Computed properties of Ga3Al4PAs6 (Cm)

The starting structure is that of AlAs (F-43m), with 3/7 of the Al replaced by Ga and 1/7 of the As replaced by P in one ordered arrangement.

Structure relaxed by PBE in the program VASP. Also run on that structure: the hybrid HSE06@PBE (GPAW). Relaxed separately: the machine-learned potential PET-MAD-S 1.6.

Computing times, on virtual CPUs of a shared server
Method | k-points | One run
PBE (VASP) | 7×7×2 | not given
r2SCAN (GPAW) | 7×7×2 | 4.3 min on 6 CPUs
HSE06@PBE (GPAW) | 4×4×1 | 3.2 min on 2 CPUs
PET-MAD-S 1.6 | n/a | under 1 s on 1 CPU
One run is the wall time to compute the 14-atom cell from scratch, at fixed geometry with those k-points, plus any analysis of its bands, orbitals and charges, which differs between methods.

The formation energy's elemental references include orthorhombic P.

data_Ga3Al4PAs6
_symmetry_space_group_name_H-M 'Cm'
_symmetry_Int_Tables_number 8
_cell_length_a 13.376
_cell_length_b 4.036
_cell_length_c 12.098
_cell_angle_alpha 90
_cell_angle_beta 95.74
_cell_angle_gamma 90
loop_
_atom_site_label
_atom_site_fract_x
_atom_site_fract_y
_atom_site_fract_z
Al1 0.5705 0 0.2841
Al2 0.1411 0 0.572
Al3 0.7199 0 0.8562
Al4 0.8569 0 0.4311
P1 0.893 0 0.8213
Ga1 0.9983 0 0.9939
Ga2 0.2854 0 0.1423
Ga3 0.4277 0 0.7205
As1 0.4644 0 0.1039
As2 0.0349 0 0.392
As3 0.607 0 0.6804
As4 0.1799 0 0.9616
As5 0.75 0 0.2515
As6 0.321 0 0.5391

Property | Method and value
Band gap (eV) | PBE gives 1.17, HSE06@PBE gives 1.93
Formation energy (eV/atom) | PBE gives −0.436, PET-MAD-S 1.6 gives −0.551
Volume per atom (Å³) | PBE gives 23.21, PET-MAD-S 1.6 gives 22.50
Bulk modulus (GPa) | PET-MAD-S 1.6 gives 68
Harmonic-mean electron mass (m_e) | PBE gives 0.081
Harmonic-mean hole mass (m_e) | PBE gives 0.17

In PBE the gap is direct; the valence edge is mainly As p; the conduction edge is mainly As s and Ga s.

At 0 K, PET-MAD-S 1.6 finds no imaginary vibration in a supercell of 56 atoms.